Relaxed structures: TaNb2WRu2

In TaNb2WRu2, one Ta atom in 4 was replaced by V, Hf or Bi. All runs used one cell of 24 atoms, in which the atoms and the lattice relaxed.

TaNb2WRu2 (P4mm), relaxed in PBEsol (VASP):
{"group": "P4mm", "cell": {"a": 3.174, "c": 9.429}, "sites": [["Nb", "1a", 0, 0, 0.0013], ["Nb", "1a", 0, 0, 0.3343], ["Ru", "1b", 0.5, 0.5, 0.1607], ["Ru", "1b", 0.5, 0.5, 0.8373], ["Ta", "1a", 0, 0, 0.6667], ["W", "1b", 0.5, 0.5, 0.4996]]}

V substituting for Ta in TaNb2WRu2 (P4mm), 1 in 4, relaxed in r2SCAN (VASP):
{"group": "I4mm", "cell": {"a": 6.355, "c": 19.001}, "sites": [["Nb", "2a", 0, 0, 0.002], ["Nb", "2a", 0, 0, 0.333], ["Nb", "2a", 0, 0, 0.5002], ["Nb", "2a", 0, 0, 0.8317], ["Nb", "4b", 0, 0.5, 0.3317], ["Nb", "4b", 0, 0.5, 0.4994], ["Ru", "8c", 0.2467, 0.2467, 0.0821], ["Ru", "8c", 0.2484, 0.2484, 0.9193], ["Ta", "2a", 0, 0, 0.6665], ["Ta", "4b", 0, 0.5, 0.166], ["V", "2a", 0, 0, 0.172], ["W", "8c", 0.2476, 0.2476, 0.2487]]}

V substituting for Ta in TaNb2WRu2 (P4mm), 1 in 4, relaxed in PBEsol (VASP):
{"group": "I4mm", "cell": {"a": 6.319, "c": 18.82}, "sites": [["Nb", "2a", 0, 0, 0.002], ["Nb", "2a", 0, 0, 0.3336], ["Nb", "2a", 0, 0, 0.5001], ["Nb", "2a", 0, 0, 0.8317], ["Nb", "4b", 0, 0.5, 0.3321], ["Nb", "4b", 0, 0.5, 0.4995], ["Ru", "8c", 0.2459, 0.2459, 0.0821], ["Ru", "8c", 0.2478, 0.2478, 0.9192], ["Ta", "2a", 0, 0, 0.6657], ["Ta", "4b", 0, 0.5, 0.1658], ["V", "2a", 0, 0, 0.1721], ["W", "8c", 0.2476, 0.2476, 0.2488]]}

Hf substituting for Ta in TaNb2WRu2 (P4mm), 1 in 4, relaxed in r2SCAN (VASP):
{"group": "I4mm", "cell": {"a": 6.391, "c": 19.106}, "sites": [["Hf", "2a", 0, 0, 0.1634], ["Nb", "2a", 0, 0, 0.332], ["Nb", "2a", 0, 0, 0.4999], ["Nb", "2a", 0, 0, 0.8327], ["Nb", "2a", 0, 0, 0.9972], ["Nb", "4b", 0, 0.5, 0.3327], ["Nb", "4b", 0, 0.5, 0.4996], ["Ru", "8c", 0.2472, 0.2472, 0.5808], ["Ru", "8c", 0.2486, 0.2486, 0.4197], ["Ta", "2a", 0, 0, 0.668], ["Ta", "4b", 0, 0.5, 0.168], ["W", "8c", 0.2488, 0.2488, 0.751]]}

Hf substituting for Ta in TaNb2WRu2 (P4mm), 1 in 4, relaxed in PBEsol (VASP):
{"group": "I4mm", "cell": {"a": 6.353, "c": 18.933}, "sites": [["Hf", "2a", 0, 0, 0.1632], ["Nb", "2a", 0, 0, 0.3324], ["Nb", "2a", 0, 0, 0.5], ["Nb", "2a", 0, 0, 0.8331], ["Nb", "2a", 0, 0, 0.997], ["Nb", "4b", 0, 0.5, 0.3331], ["Nb", "4b", 0, 0.5, 0.4995], ["Ru", "8c", 0.2471, 0.2471, 0.5808], ["Ru", "8c", 0.2483, 0.2483, 0.4196], ["Ta", "2a", 0, 0, 0.6678], ["Ta", "4b", 0, 0.5, 0.1677], ["W", "8c", 0.2489, 0.2489, 0.7511]]}

Bi substituting for Ta in TaNb2WRu2 (P4mm), 1 in 4, relaxed in r2SCAN (VASP):
{"group": "I4mm", "cell": {"a": 6.414, "c": 19.125}, "sites": [["Bi", "2a", 0, 0, 0.1634], ["Nb", "2a", 0, 0, 0.3342], ["Nb", "2a", 0, 0, 0.4995], ["Nb", "2a", 0, 0, 0.8356], ["Nb", "2a", 0, 0, 0.9978], ["Nb", "4b", 0, 0.5, 0.3333], ["Nb", "4b", 0, 0.5, 0.4989], ["Ru", "8c", 0.2428, 0.2428, 0.5793], ["Ru", "8c", 0.2499, 0.2499, 0.9193], ["Ta", "2a", 0, 0, 0.6687], ["Ta", "4b", 0, 0.5, 0.1682], ["W", "8c", 0.2471, 0.2471, 0.7514]]}

Bi substituting for Ta in TaNb2WRu2 (P4mm), 1 in 4, relaxed in PBEsol (VASP):
{"group": "I4mm", "cell": {"a": 6.375, "c": 18.962}, "sites": [["Bi", "2a", 0, 0, 0.1627], ["Nb", "2a", 0, 0, 0.3346], ["Nb", "2a", 0, 0, 0.4988], ["Nb", "2a", 0, 0, 0.836], ["Nb", "2a", 0, 0, 0.9976], ["Nb", "4b", 0, 0.5, 0.3337], ["Nb", "4b", 0, 0.5, 0.4989], ["Ru", "8c", 0.2423, 0.2423, 0.5793], ["Ru", "8c", 0.2499, 0.2499, 0.9192], ["Ta", "2a", 0, 0, 0.6686], ["Ta", "4b", 0, 0.5, 0.1679], ["W", "8c", 0.2472, 0.2472, 0.7516]]}
